Computed properties of Y6P3TeSe2 (C2/m)

This crystal was built from Sc2AsSe (R-3m) by replacing 33.3% of the Se by Te in an ordered pattern, then replacing As by P, then replacing Sc by Y.

Structure relaxed by r2SCAN in a DFT program. Relaxed separately: the hybrid HSE06 and PBEsol.

Computing times, on virtual CPUs of a shared AMD EPYC server
Method | k-points | One run
r2SCAN | 6×6×5 | 2 min on 1 CPU
PBEsol | 6×6×5 | 69 s on 1 CPU
r2SCAN+D3(BJ) | 6×6×5 | 76 s on 1 CPU
HSE06 | 6×6×5 | 91 s on 8 CPUs
One run is the wall time to compute the 12-atom cell from scratch, at fixed geometry with those k-points, plus any analysis of its bands, orbitals and charges, which differs between methods.

The formation energy's elemental references include orthorhombic P. HSE06 tends to make a metal's bands too wide and its moments too large, so a GGA is often nearer to measurement. The density of states is a broadened average over interpolated bands, and can be 20% or more from the value at the Fermi level itself.

The crystal is monoclinic (C2/m). Its primitive cell in extended XYZ format, in Å:
12
Lattice="-6.0944 -3.5186 -0.0007 6.0942 -3.5182 0.0003 2.032 1.1732 6.8049" pbc="T T T"
Y -2.032 -3.585 5.295
Y 0.058 0.033 5.287
Y 1.973 -3.485 5.296
Y -4.12 -2.379 1.517
Y 4.063 -2.278 1.509
Y 0.058 -2.379 1.509
P 0 0 0
P 2.05 -3.55 0
P -2.05 -3.487 0
Te -2.031 -1.173 3.402
Se -0.003 -4.686 3.402
Se 2.034 -1.177 3.402

Formation energy (eV/atom): r2SCAN gives −1.973, HSE06 gives −1.944, PBEsol gives −1.779
Volume per atom (Å³): r2SCAN gives 24.32, HSE06 gives 24.06, PBEsol gives 23.39
Bulk modulus (GPa): PBEsol gives 84
Density of states within 0.4 eV of E_F (states/eV per atom): r2SCAN gives 0.33, HSE06 gives 0.29, PBEsol gives 0.34
Shear modulus (GPa): PBEsol gives 53
Debye temperature from elasticity (K): PBEsol gives 361

It has no band gap in r2SCAN, and the states at the Fermi level are mainly Y d. It has none in HSE06 either.

At 0 K, r2SCAN finds no imaginary vibration at the zone centre.